Relaxed structures: Pb3CdTe4

In Pb3CdTe4, one Cd atom in 4 was replaced by In or Sb. All runs used one cell of 32 atoms, in which the atoms and the lattice relaxed.

In substituting for Cd in Pb3CdTe4 (R-3m), 1 in 4, relaxed in PBEsol:
{"group": "R-3m", "cell": {"a": 8.962, "c": 43.937}, "sites": [["Cd", "9e", 0, 0.5, 0], ["In", "3a", 0, 0, 0], ["Pb", "3b", 0, 0, 0.5], ["Pb", "6c", 0, 0, 0.2522], ["Pb", "9d", 0, 0.5, 0.5], ["Pb", "18h", 0.0008, 0.5004, 0.2528], ["Te", "6c", 0, 0, 0.1234], ["Te", "6c", 0, 0, 0.3696], ["Te", "18h", 0.0008, 0.5004, 0.1237], ["Te", "18h", 0.0052, 0.5026, 0.3706]]}

Sb substituting for Cd in Pb3CdTe4 (R-3m), 1 in 4, relaxed in PBEsol:
{"group": "R-3m", "cell": {"a": 8.942, "c": 44.219}, "sites": [["Cd", "9e", 0, 0.5, 0], ["Pb", "3b", 0, 0, 0.5], ["Pb", "6c", 0, 0, 0.2518], ["Pb", "9d", 0, 0.5, 0.5], ["Pb", "18h", 0.0017, 0.5008, 0.2526], ["Sb", "3a", 0, 0, 0], ["Te", "6c", 0, 0, 0.1235], ["Te", "6c", 0, 0, 0.3697], ["Te", "18h", 0.0007, 0.5003, 0.8763], ["Te", "18h", 0.0021, 0.5011, 0.3707]]}
